Relaxed structures: Al2NP

Films of Al2NP with (11-20) faces were cut to different thicknesses. Each has the bulk's composition, and bare surfaces. Indices refer to the conventional cell of the ordered crystal (R3m). The in-plane lattice was held at the bulk's, and all atoms relaxed.

The (11-20) surface of Al2NP (R3m), 3.5 Å film, relaxed in PBEsol (VASP):
8
Lattice="6.1446 0.0058 0 -1.9386 5.6462 0 0 0 14.7258" pbc="T T F"
P 3.298 1.993 6.035
N -0.731 4.822 6.978
Al 2.804 0.017 7.143
Al 5.062 3.062 7.129
Al 6.031 0.238 7.597
Al 1.835 2.84 7.583
N 0.238 1.999 7.748
P 2.329 4.816 8.691
